Crystal record: W4Ru (I4/m)

This crystal was built from W4Ag (I4/m; itself made from W by substitution) by replacing Ag by Ru.

We optimised the atoms and lattice with plane-wave r2SCAN in our DFT code, keeping the symmetry. For comparison we relaxed it with PBEsol (our DFT code).

Computing times, on virtual CPUs of a shared AMD EPYC server
Method | k-points | One run
r2SCAN (our DFT code) | 13×13×13 | 1.9 min on 1 CPU
PBEsol (our DFT code) | 13×13×13 | 50 s on 1 CPU
MS-PBEl (VASP) | 13×13×13 | not given
r2SCAN+SOC (our DFT code) | 13×13×13 | 2.8 min on 2 CPUs
HSE06 (our DFT code) | 11×11×11 | 1.7 min on 12 CPUs
PBEsol+DMFT (w2dynamics) | 12×12×12 | not given
One run is the wall time to compute the 5-atom cell from scratch, at fixed geometry with those k-points, plus any analysis of its bands, orbitals and charges, which differs between methods. DMFT's k-points and times are for primitive cells, which can have fewer atoms, and one run covers its bands and all the iterations of its loop.

The plasma energy is the unscreened one, from the bands' slopes on the Fermi surface, which was sampled on a fine grid of its own, and not on the k-mesh. It is not the plasmon's energy, which is shifted by transitions between bands. Among metals that have been measured, Drude fits to optical data mostly come within 10% of such values for simple and noble metals. They are up to about 40% lower for transition metals and their compounds, and lower still for strongly correlated ones. The mean over directions is a root mean square. Spin-orbit coupling can matter with W: in tests on metals with 5d elements, it lowered the plasma energy by 5% typically and 17% at most. The product ρλ of resistivity and mean free path follows from the Fermi surface alone, which was sampled on a fine grid of its own, and not on the k-mesh. It assumes one mean free path λ for all electrons, and gives neither ρ nor λ by itself. The smaller it is, the less resistivity a thin film's or wire's surfaces add. As a guide to real films it is rough: among metals that have been measured, fits to resistivity against thickness match it for some, and are larger for most, at times tenfold. The mean over directions is a harmonic one. Spin-orbit coupling can matter with W: in tests on W and Pt, it raised ρλ by 10 to 25%.

data_W4Ru
_symmetry_space_group_name_H-M 'I4/m'
_symmetry_Int_Tables_number 87
_cell_length_a 7.04
_cell_length_b 7.04
_cell_length_c 3.132
_cell_angle_alpha 90
_cell_angle_beta 90
_cell_angle_gamma 90
loop_
_atom_site_label
_atom_site_fract_x
_atom_site_fract_y
_atom_site_fract_z
Ru1 0 0 0
W1 0.3947 0.1962 0

Property | Method and value
Formation energy (eV/atom) | r2SCAN gives 0.135, PBEsol gives 0.134
Volume per atom (Å³) | r2SCAN gives 15.53, PBEsol gives 15.32
Drude plasma energy (mean over directions), in eV | r2SCAN gives 5.84, PBEsol gives 5.76
Resistivity times mean free path, ρλ (mean over directions), in 10⁻¹⁶ Ω m² | r2SCAN gives 7.67, PBEsol gives 7.50

It has no band gap in r2SCAN, and the states at the Fermi level are mainly W d and Ru d. It has none in HSE06 either. Dynamical mean-field theory (PBEsol+DMFT in w2dynamics; U = 4.7 eV and J = 0.62 eV on Ru d) describes the paramagnet at 600 K. Such results depend on U and J. The paramagnet is a Fermi liquid. It has a mass enhancement of 1.1 and no large unscreened d moment.

At 0 K, PBEsol finds an imaginary vibration in a supercell of 625 atoms, which may only come from too few k-points. In r2SCAN it is unstable against its elements.